Relaxed structures: Bi2Pt2O7

In Bi2Pt2O7, one Bi atom in 8 was replaced by As or Cd. All runs used one cell of 44 atoms, in which the atoms and the lattice relaxed.

Bi2Pt2O7 (started in Fd-3m), relaxed in HSE06:
{"group": "I4_1/amd", "origin": 2, "cell": {"a": 7.334, "c": 10.375}, "sites": [["Bi", "8c", 0, 0, 0], ["O", "4a", 0, 0.25, 0.875], ["O", "8e", 0, 0.25, 0.169], ["O", "16g", 0.2059, 0.0441, 0.375], ["Pt", "8d", 0, 0, 0.5]]}

As substituting for Bi in Bi2Pt2O7 (Fd-3m), 1 in 8, relaxed in r2SCAN:
44
Lattice="5.2247 -5.208 -0.0245 5.2076 5.1908 -0.0046 -0.0291 0.0199 10.407" pbc="T T T"
O 8.31 0.041 0.012
O 5.276 3.103 0.027
O 7.862 -2.545 0.43
Bi 3.938 -1.313 1.285
Pt 1.349 1.343 1.288
Bi 6.392 1.419 1.297
Pt 3.953 3.945 1.316
O 0.053 0.049 2.163
O 5.71 -2.574 2.546
O 7.737 2.598 2.52
O 7.872 -0.419 2.598
O 2.655 0.48 2.57
O 4.8 2.617 2.585
O 5.236 0.009 3.033
Pt 6.545 -1.29 3.866
Bi 9.137 1.234 3.859
Pt 3.945 1.308 3.882
Bi 1.412 -1.189 4.004
O 2.659 2.638 4.697
O 4.905 4.905 5.09
O 5.237 -2.132 5.159
O 3.101 0.009 5.175
O 7.38 -0.016 5.201
O 5.223 2.148 5.211
O 2.633 -2.597 5.625
Bi 3.749 3.688 6.329
Pt 3.942 -1.286 6.435
Pt 6.542 1.313 6.507
As 6.029 -3.84 6.858
O 5.226 0.01 7.328
O 7.302 -2.971 7.633
O 4.755 -2.66 7.716
O 2.695 -0.487 7.827
O 7.838 0.465 7.809
O 5.702 2.619 7.79
O 5.336 -5.039 8.263
Bi 3.844 1.181 8.912
Pt 3.908 -3.862 9.118
Pt 1.344 -1.269 9.096
Bi 6.664 -1.231 9.162
O 2.593 -2.579 9.959
O 5.126 -0.046 10.182
O 5.228 -2.981 10.384
O 2.2 0.057 10.381

As substituting for Bi in Bi2Pt2O7 (Fd-3m), 1 in 8, relaxed in PBEsol:
44
Lattice="5.2073 -5.1763 -0.0176 5.1959 5.1648 -0.0058 -0.0235 0.0118 10.3486" pbc="T T T"
O 8.283 0.031 0
O 5.25 3.064 0
O 2.642 2.616 0.428
Bi 3.909 -1.298 1.288
Pt 1.34 1.322 1.272
Bi 6.42 1.367 1.295
Pt 3.941 3.908 1.292
O 0.048 0.031 2.142
O 5.686 -2.574 2.543
O 7.838 -0.428 2.573
O 2.645 0.465 2.552
O 4.789 2.6 2.569
O 7.728 2.595 2.56
O 5.22 -0.003 3.013
Bi 3.925 -3.905 3.868
Pt 6.531 -1.297 3.85
Pt 3.932 1.298 3.86
Bi 1.372 -1.189 3.976
O 2.651 2.612 4.688
O 3.084 0.006 5.147
O 5.238 -2.145 5.159
O 10.16 -0.203 5.157
O 7.369 -0.02 5.166
O 5.217 2.142 5.167
O 2.627 -2.592 5.59
Bi 3.76 3.701 6.347
Pt 3.926 -1.284 6.412
Pt 6.522 1.295 6.461
As 6.102 -3.836 6.766
O 5.218 -0.005 7.298
O 7.323 -2.895 7.616
O 4.755 -2.645 7.677
O 2.649 -0.452 7.748
O 7.826 0.44 7.743
O 5.678 2.599 7.735
O 5.308 -5.043 8.19
Bi 3.836 1.245 8.918
Pt 1.337 -1.269 9.03
Pt 3.905 -3.858 9.051
Bi 6.582 -1.231 9.085
O 2.591 -2.577 9.892
O 5.103 -0.001 10.19
O 5.218 -2.979 10.315
O 2.191 0.041 10.316

As substituting for Bi in Bi2Pt2O7 (Fd-3m), 1 in 8, relaxed in r2SCAN+rVV10:
44
Lattice="5.2112 -5.1863 -0.0225 5.1955 5.1706 -0.0055 -0.028 0.0171 10.3618" pbc="T T T"
O 8.289 0.041 0.012
O 5.262 3.084 0.02
O 7.849 -2.544 0.423
Bi 3.92 -1.305 1.281
Pt 1.347 1.335 1.282
Bi 6.385 1.394 1.291
Pt 3.945 3.926 1.307
O 0.054 0.045 2.155
O 5.695 -2.566 2.539
O 7.71 2.587 2.515
O 7.851 -0.417 2.585
O 2.651 0.475 2.559
O 4.794 2.607 2.576
O 5.226 0.009 3.022
Bi 9.115 1.241 3.847
Pt 6.532 -1.288 3.854
Pt 3.936 1.304 3.869
Bi 1.395 -1.186 3.986
O 2.651 2.623 4.688
O 5.233 -2.129 5.149
O 10.099 -0.295 5.058
O 3.089 0.016 5.161
O 7.367 -0.017 5.181
O 5.214 2.144 5.189
O 2.63 -2.589 5.599
Bi 3.742 3.679 6.327
Pt 3.932 -1.279 6.413
Pt 6.529 1.306 6.477
As 6.029 -3.83 6.802
O 5.218 0.006 7.303
O 7.284 -2.953 7.594
O 4.748 -2.652 7.68
O 2.682 -0.474 7.787
O 7.825 0.456 7.768
O 5.689 2.608 7.755
O 5.32 -5.029 8.216
Bi 3.833 1.201 8.886
Pt 3.903 -3.851 9.075
Pt 1.342 -1.265 9.054
Bi 6.63 -1.231 9.111
O 2.591 -2.571 9.917
O 5.1 -0.045 10.139
O 5.221 -2.97 10.334
O 2.198 0.055 10.335

As substituting for Bi in Bi2Pt2O7 (Fd-3m), 1 in 8, relaxed in HSE06:
44
Lattice="5.1935 -5.1916 -0.0261 5.1795 5.1775 -0.0004 -0.0264 0.0257 10.3792" pbc="T T T"
O 5.217 -2.999 -0.012
O 8.275 0.042 0.01
O 5.252 3.119 0.043
O 7.8 -2.515 0.45
Bi 3.943 -1.316 1.287
Pt 9.122 -1.251 1.296
Pt 1.339 1.342 1.288
Bi 6.343 1.456 1.286
O 0.047 0.057 2.15
O 5.685 -2.557 2.536
O 7.71 2.596 2.5
O 7.834 -0.423 2.602
O 2.634 0.492 2.57
O 4.758 2.606 2.573
O 5.195 0.004 3.034
Bi 9.079 1.205 3.842
Pt 6.502 -1.278 3.857
Pt 3.922 1.304 3.868
Bi 1.431 -1.18 3.997
O 2.661 2.65 4.665
O 5.201 -2.111 5.138
O 3.097 -0.003 5.145
O 4.894 4.886 5.072
O 7.326 -0.01 5.188
O 5.186 2.13 5.204
O 2.611 -2.579 5.621
Bi 3.734 3.662 6.287
Pt 3.922 -1.281 6.415
Pt 6.505 1.318 6.495
As 5.972 -3.818 6.859
O 5.185 0.025 7.293
O 7.267 -2.971 7.607
O 4.715 -2.649 7.694
O 2.694 -0.504 7.821
O 7.784 0.491 7.807
O 5.681 2.619 7.774
O 5.311 -5.001 8.262
Bi 3.822 1.144 8.871
Pt 3.883 -3.838 9.098
Pt 1.336 -1.257 9.077
Bi 6.664 -1.21 9.154
O 2.569 -2.569 9.925
O 5.126 -0.046 10.148
O 2.177 0.065 10.354

Cd substituting for Bi in Bi2Pt2O7 (Fd-3m), 1 in 8, relaxed in r2SCAN:
{"group": "P2/m", "cell": {"a": 7.317, "b": 7.36, "c": 10.372, "beta": 90.61}, "sites": [["Bi", "1a", 0, 0, 0], ["Bi", "1f", 0, 0.5, 0.5], ["Bi", "1h", 0.5, 0.5, 0.5], ["Bi", "4o", 0.2598, 0.248, 0.7557], ["Cd", "1d", 0.5, 0, 0], ["O", "2m", 0.2487, 0, 0.1681], ["O", "2m", 0.2512, 0, 0.5821], ["O", "2m", 0.2586, 0, 0.8819], ["O", "2n", 0.2493, 0.5, 0.9186], ["O", "2n", 0.2496, 0.5, 0.3308], ["O", "2n", 0.2531, 0.5, 0.6283], ["O", "4o", 0.0414, 0.2935, 0.1247], ["O", "4o", 0.0449, 0.207, 0.3759], ["O", "4o", 0.4562, 0.2062, 0.3754], ["O", "4o", 0.457, 0.2938, 0.1257], ["Pt", "1b", 0, 0.5, 0], ["Pt", "1c", 0, 0, 0.5], ["Pt", "1e", 0.5, 0.5, 0], ["Pt", "1g", 0.5, 0, 0.5], ["Pt", "4o", 0.2492, 0.2489, 0.2495]]}

Cd substituting for Bi in Bi2Pt2O7 (Fd-3m), 1 in 8, relaxed in PBEsol:
{"group": "P2/m", "cell": {"a": 7.296, "b": 7.338, "c": 10.343, "beta": 90.57}, "sites": [["Bi", "1a", 0, 0, 0], ["Bi", "1f", 0, 0.5, 0.5], ["Bi", "1h", 0.5, 0.5, 0.5], ["Bi", "4o", 0.2591, 0.2477, 0.7554], ["Cd", "1d", 0.5, 0, 0], ["O", "2m", 0.2486, 0, 0.1679], ["O", "2m", 0.2511, 0, 0.5823], ["O", "2m", 0.2595, 0, 0.8826], ["O", "2n", 0.2491, 0.5, 0.331], ["O", "2n", 0.2494, 0.5, 0.9185], ["O", "2n", 0.2525, 0.5, 0.6283], ["O", "4o", 0.0409, 0.2935, 0.1249], ["O", "4o", 0.044, 0.2069, 0.3757], ["O", "4o", 0.4559, 0.2066, 0.3756], ["O", "4o", 0.4565, 0.2935, 0.1254], ["Pt", "1b", 0, 0.5, 0], ["Pt", "1c", 0, 0, 0.5], ["Pt", "1e", 0.5, 0.5, 0], ["Pt", "1g", 0.5, 0, 0.5], ["Pt", "4o", 0.249, 0.2489, 0.2495]]}

Cd substituting for Bi in Bi2Pt2O7 (Fd-3m), 1 in 8, relaxed in r2SCAN+rVV10:
{"group": "P2/m", "cell": {"a": 7.295, "b": 7.338, "c": 10.341, "beta": 90.6}, "sites": [["Bi", "1a", 0, 0, 0], ["Bi", "1f", 0, 0.5, 0.5], ["Bi", "1h", 0.5, 0.5, 0.5], ["Bi", "4o", 0.2593, 0.2478, 0.7556], ["Cd", "1d", 0.5, 0, 0], ["O", "2m", 0.2492, 0, 0.1677], ["O", "2m", 0.2511, 0, 0.5822], ["O", "2m", 0.2586, 0, 0.882], ["O", "2n", 0.2493, 0.5, 0.9184], ["O", "2n", 0.2495, 0.5, 0.3309], ["O", "2n", 0.2531, 0.5, 0.6284], ["O", "4o", 0.0412, 0.2933, 0.1247], ["O", "4o", 0.0447, 0.2071, 0.3759], ["O", "4o", 0.4564, 0.2065, 0.3755], ["O", "4o", 0.4571, 0.2934, 0.1254], ["Pt", "1b", 0, 0.5, 0], ["Pt", "1c", 0, 0, 0.5], ["Pt", "1e", 0.5, 0.5, 0], ["Pt", "1g", 0.5, 0, 0.5], ["Pt", "4o", 0.2493, 0.2488, 0.2494]]}
